Crystal record: ZrV3Mo2N6 (P3m1)

The starting structure is that of MoN (P6_3/mmc), with 1/2 of the Mo replaced by V and 1/6 of the Mo replaced by Zr in one ordered arrangement.

Method
We optimised the atoms and lattice with plane-wave r2SCAN in our DFT code, keeping the symmetry. For comparison we relaxed it with PBEsol (our DFT code), the machine-learned potential MACE-MPA-0 and the hybrid HSEsol (our DFT code).

Computing times, on virtual CPUs of a shared AMD EPYC server
Method | k-points | One run
r2SCAN (our DFT code) | 13×13×2 | 66 s on 1 CPU
r2SCAN (VASP) | 13×13×2 | not given
PBEsol (our DFT code) | 13×13×2 | 40 s on 1 CPU
mBEEF (VASP) | 13×13×2 | not given
revTPSS (VASP) | 13×13×2 | not given
HSEsol (our DFT code) | 12×12×2 | 54 s on 6 CPUs
HSE06 (our DFT code) | 12×12×2 | 1.9 min on 6 CPUs
MACE-MPA-0 | n/a | under 1 s on 1 CPU
One run is the wall time to compute the 12-atom cell from scratch, at fixed geometry with those k-points, plus any analysis of its bands, orbitals and charges, which differs between methods.

HSEsol tends to make a metal's bands too wide and its moments too large, so a GGA is often nearer to measurement. HSEsol is HSE06's screened hybrid on PBEsol in place of PBE. The density of states is a broadened average over interpolated bands, and can be 20% or more from the value at the Fermi level itself. The k-mesh alone can make changes of about 3% in the density of states, so its trend here is hardly resolved.

Structure
Trigonal, P3m1 (No. 156), with a = 2.842 Å, c = 16.552 Å
N 1c (2/3, 1/3, 0.8988), 1b (1/3, 2/3, 0.7465), 1c (2/3, 1/3, 0.5930), 1b (1/3, 2/3, 0.4195), 1c (2/3, 1/3, 0.2464), 1b (1/3, 2/3, 0.0961)
V 1a (0, 0, 0.8260), 1a (0, 0, 0.6689), 1a (0, 0, 0.1691)
Zr 1a (0, 0, 0.9972)
Mo 1a (0, 0, 0.5050), 1a (0, 0, 0.3335)

Properties
Property | r2SCAN | PBEsol | MACE-MPA-0 | HSEsol
Formation energy (eV/atom) | −0.962 | −1.017 | −0.789 | n/a
Bulk modulus (GPa) | n/a | 333 | 330 | n/a
Density of states within 0.4 eV of E_F (states/eV per atom) | 0.52 | 0.50 | n/a | 0.35
Shear modulus (GPa) | n/a | 219 | 139 | n/a

Stability
At 0 K, PBEsol finds no imaginary vibration at the zone centre, though MACE-MPA-0 finds it unstable, with imaginary vibration in a supercell of 48 atoms (down to 90i cm⁻¹).